Relaxed structures: BaTaAu4Al4

One point defect at a time was put into BaTaAu4Al4: Au-on-Al antisite (site 2 of 3); Au vacancy (site 1 of 3). The perfect cell has 30 atoms. Its lattice was held, and the atoms relaxed.

A neutral Au-on-Al antisite (site 2 of 3) in BaTaAu4Al4 (P4mm), 30-atom cell, relaxed in PBE (VASP):
{"group": "Cmm2", "cell": {"a": 6.118, "b": 18.353, "c": 10.815}, "sites": [["Al", "2a", 0, 0, 0.1528], ["Al", "4c", 0.25, 0.25, 0.4927], ["Al", "4e", 0, 0.1641, 0.894], ["Al", "4e", 0, 0.3333, 0.1392], ["Al", "8f", 0.2415, 0.0941, 0.4674], ["Au", "2a", 0, 0, 0.3702], ["Au", "2b", 0, 0.5, 0.5764], ["Au", "2b", 0, 0.5, 0.8452], ["Au", "4c", 0.25, 0.25, 0.02], ["Au", "4e", 0, 0.1675, 0.6356], ["Au", "4e", 0, 0.322, 0.3558], ["Au", "8f", 0.2491, 0.4196, 0.0302], ["Ba", "2a", 0, 0, 0.7413], ["Ba", "4e", 0, 0.3365, 0.7546], ["Ta", "2b", 0, 0.5, 0.2614], ["Ta", "4e", 0, 0.1631, 0.2391]]}

A neutral Au vacancy (site 1 of 3) in BaTaAu4Al4 (P4mm), 30-atom cell, relaxed in PBE (VASP):
{"group": "Cmm2", "cell": {"a": 6.118, "b": 18.353, "c": 10.815}, "sites": [["Al", "2a", 0, 0, 0.235], ["Al", "2b", 0, 0.5, 0.9365], ["Al", "4c", 0.25, 0.25, 0.4719], ["Al", "4e", 0, 0.1591, 0.8967], ["Al", "4e", 0, 0.3248, 0.1352], ["Al", "8f", 0.2165, 0.0754, 0.4363], ["Au", "2b", 0, 0.5, 0.5725], ["Au", "4c", 0.25, 0.25, 0.0016], ["Au", "4e", 0, 0.1619, 0.6003], ["Au", "4e", 0, 0.3367, 0.3563], ["Au", "8f", 0.2299, 0.0801, 0.0609], ["Ba", "2a", 0, 0, 0.7433], ["Ba", "4e", 0, 0.3395, 0.7407], ["Ta", "2b", 0, 0.5, 0.2528], ["Ta", "4e", 0, 0.1763, 0.2534]]}
